Relaxed structures: Hf3SiO8

In Hf3SiO8, every Si atom was replaced by Ti or Ge. Each began in the structure of Hf3SiO8, and the atoms and the lattice relaxed within its symmetry.

Hf3SiO8 (I-42m), relaxed in MS-PBEl (VASP):
{"group": "I-42m", "cell": {"a": 4.935, "c": 10.431}, "sites": [["Hf", "2a", 0, 0, 0], ["Hf", "4d", 0, 0.5, 0.25], ["O", "8i", 0.1904, 0.1904, 0.8382], ["O", "8i", 0.2042, 0.2042, 0.5836], ["Si", "2b", 0, 0, 0.5]]}

Hf3SiO8 (I-42m), relaxed in HISS+SOC (our DFT code):
{"group": "I-42m", "cell": {"a": 4.921, "c": 10.349}, "sites": [["Hf", "2a", 0, 0, 0], ["Hf", "4d", 0, 0.5, 0.25], ["O", "8i", 0.19, 0.19, 0.839], ["O", "8i", 0.2017, 0.2017, 0.5842], ["Si", "2b", 0, 0, 0.5]]}

Hf3TiO8 (I-42m), relaxed in HSE06 (our DFT code):
{"group": "I-42m", "cell": {"a": 5.01, "c": 10.396}, "sites": [["Hf", "2a", 0, 0, 0], ["Hf", "4d", 0, 0.5, 0.25], ["O", "8i", 0.207, 0.207, 0.8429], ["O", "8i", 0.2225, 0.2225, 0.5916], ["Ti", "2b", 0, 0, 0.5]]}

Hf3TiO8 (I-42m), relaxed in r2SCAN (our DFT code):
{"group": "I-42m", "cell": {"a": 5.012, "c": 10.408}, "sites": [["Hf", "2a", 0, 0, 0], ["Hf", "4d", 0, 0.5, 0.25], ["O", "8i", 0.208, 0.208, 0.8428], ["O", "8i", 0.2238, 0.2238, 0.5916], ["Ti", "2b", 0, 0, 0.5]]}

Hf3TiO8 (I-42m), relaxed in MS-PBEl (VASP):
{"group": "I-42m", "cell": {"a": 5.014, "c": 10.451}, "sites": [["Hf", "2a", 0, 0, 0], ["Hf", "4d", 0, 0.5, 0.25], ["O", "8i", 0.2091, 0.2091, 0.8416], ["O", "8i", 0.2261, 0.2261, 0.5906], ["Ti", "2b", 0, 0, 0.5]]}

Hf3TiO8 (I-42m), relaxed in HISS+SOC (our DFT code):
{"group": "I-42m", "cell": {"a": 4.996, "c": 10.346}, "sites": [["Hf", "2a", 0, 0, 0], ["Hf", "4d", 0, 0.5, 0.25], ["O", "8i", 0.2073, 0.2073, 0.8435], ["O", "8i", 0.2221, 0.2221, 0.5921], ["Ti", "2b", 0, 0, 0.5]]}

Hf3GeO8 (I-42m), relaxed in HSE06 (our DFT code):
{"group": "I-42m", "cell": {"a": 4.984, "c": 10.427}, "sites": [["Ge", "2b", 0, 0, 0.5], ["Hf", "2a", 0, 0, 0], ["Hf", "4d", 0, 0.5, 0.25], ["O", "8i", 0.1967, 0.1967, 0.8404], ["O", "8i", 0.2143, 0.2143, 0.5889]]}

Hf3GeO8 (I-42m), relaxed in PBEsol (our DFT code):
{"group": "I-42m", "cell": {"a": 4.976, "c": 10.396}, "sites": [["Ge", "2b", 0, 0, 0.5], ["Hf", "2a", 0, 0, 0], ["Hf", "4d", 0, 0.5, 0.25], ["O", "8i", 0.1976, 0.1976, 0.8411], ["O", "8i", 0.2159, 0.2159, 0.5901]]}

Hf3GeO8 (I-42m), relaxed in MS-PBEl (VASP):
{"group": "I-42m", "cell": {"a": 4.983, "c": 10.478}, "sites": [["Ge", "2b", 0, 0, 0.5], ["Hf", "2a", 0, 0, 0], ["Hf", "4d", 0, 0.5, 0.25], ["O", "8i", 0.1967, 0.1967, 0.8393], ["O", "8i", 0.2161, 0.2161, 0.588]]}

Hf3GeO8 (I-42m), relaxed in HISS+SOC (our DFT code):
{"group": "I-42m", "cell": {"a": 4.969, "c": 10.38}, "sites": [["Ge", "2b", 0, 0, 0.5], ["Hf", "2a", 0, 0, 0], ["Hf", "4d", 0, 0.5, 0.25], ["O", "8i", 0.1964, 0.1964, 0.8406], ["O", "8i", 0.2132, 0.2132, 0.5889]]}

Hf3GeO8 (I-42m), held on the lattice of Hf3SiO8, relaxed in HSE06 (our DFT code):
{"group": "I-42m", "cell": {"a": 4.935, "c": 10.393}, "sites": [["Ge", "2b", 0, 0, 0.5], ["Hf", "2a", 0, 0, 0], ["Hf", "4d", 0, 0.5, 0.25], ["O", "8i", 0.1978, 0.1978, 0.8414], ["O", "8i", 0.2145, 0.2145, 0.5898]]}

Hf3GeO8 (I-42m), held on the lattice of Hf3SiO8, relaxed in PBEsol (our DFT code):
{"group": "I-42m", "cell": {"a": 4.926, "c": 10.361}, "sites": [["Ge", "2b", 0, 0, 0.5], ["Hf", "2a", 0, 0, 0], ["Hf", "4d", 0, 0.5, 0.25], ["O", "8i", 0.1989, 0.1989, 0.8421], ["O", "8i", 0.2161, 0.2161, 0.591]]}

Hf3GeO8 (I-42m), held on the lattice of Hf3SiO8, relaxed in r2SCAN (our DFT code):
{"group": "I-42m", "cell": {"a": 4.934, "c": 10.406}, "sites": [["Ge", "2b", 0, 0, 0.5], ["Hf", "2a", 0, 0, 0], ["Hf", "4d", 0, 0.5, 0.25], ["O", "8i", 0.1978, 0.1978, 0.8411], ["O", "8i", 0.215, 0.215, 0.5895]]}

Hf3GeO8 (I-42m), held on the lattice of Hf3SiO8, relaxed in MS-PBEl (VASP):
{"group": "I-42m", "cell": {"a": 4.935, "c": 10.431}, "sites": [["Ge", "2b", 0, 0, 0.5], ["Hf", "2a", 0, 0, 0], ["Hf", "4d", 0, 0.5, 0.25], ["O", "8i", 0.1978, 0.1978, 0.8404], ["O", "8i", 0.2162, 0.2162, 0.589]]}

Hf3GeO8 (I-42m), held on the lattice of Hf3SiO8, relaxed in HISS+SOC (our DFT code):
{"group": "I-42m", "cell": {"a": 4.921, "c": 10.349}, "sites": [["Ge", "2b", 0, 0, 0.5], ["Hf", "2a", 0, 0, 0], ["Hf", "4d", 0, 0.5, 0.25], ["O", "8i", 0.1975, 0.1975, 0.8415], ["O", "8i", 0.2135, 0.2135, 0.5897]]}
